Relaxed structures: InGaSe2

In strained InGaSe2, one Ga atom in 8 was replaced by Si or Zn. All runs used one cell of 32 atoms, in which the atoms and the lattice normal to the strained plane relaxed.

Si substituting for Ga in InGaSe2 (P-3m1), under -1.2% of biaxial strain in the (0001) plane, 1 in 8, relaxed in PBE+D3(BJ) (GPAW):
{"group": "P3m1", "cell": {"a": 7.693, "c": 16.46}, "sites": [["Ga", "1b", "1/3", "2/3", 0.8364], ["Ga", "3d", 0.0119, 0.506, 0.1652], ["Ga", "3d", 0.3333, 0.1666, 0.8357], ["In", "1a", 0, 0, 0.3197], ["In", "1b", "1/3", "2/3", 0.677], ["In", "3d", 0.007, 0.5035, 0.324], ["In", "3d", 0.3337, 0.1668, 0.6768], ["Se", "1a", 0, 0, 0.5928], ["Se", "1a", 0, 0, 0.9061], ["Se", "1b", "1/3", "2/3", 0.0884], ["Se", "1b", "1/3", "2/3", 0.4126], ["Se", "3d", 0.0001, 0.5001, 0.5924], ["Se", "3d", 0.3229, 0.1614, 0.0969], ["Se", "3d", 0.3309, 0.1655, 0.4048], ["Se", "3d", 0.5005, 0.001, 0.9067], ["Si", "1a", 0, 0, 0.1597]]}
